Relaxed structures: CaF2

In CaF2, every Ca atom was replaced by Mg or Sr. Each began in the structure of CaF2, and the atoms and the lattice relaxed within its symmetry.

CaF2 (Fm-3m), relaxed in PBE (VASP):
{"group": "Fm-3m", "cell": {"a": 5.516}, "sites": [["Ca", "4a", 0, 0, 0], ["F", "8c", 0.25, 0.25, 0.25]]}

CaF2 (Fm-3m), relaxed in SCAN (GPAW):
{"group": "Fm-3m", "cell": {"a": 5.426}, "sites": [["Ca", "4a", 0, 0, 0], ["F", "8c", 0.25, 0.25, 0.25]]}

MgF2 (Fm-3m), unstable to distortion according to a learned potential, relaxed in PBE (VASP):
{"group": "Fm-3m", "cell": {"a": 4.985}, "sites": [["F", "8c", 0.25, 0.25, 0.25], ["Mg", "4a", 0, 0, 0]]}

SrF2 (Fm-3m), relaxed in PBE (VASP):
{"group": "Fm-3m", "cell": {"a": 5.864}, "sites": [["F", "8c", 0.25, 0.25, 0.25], ["Sr", "4a", 0, 0, 0]]}
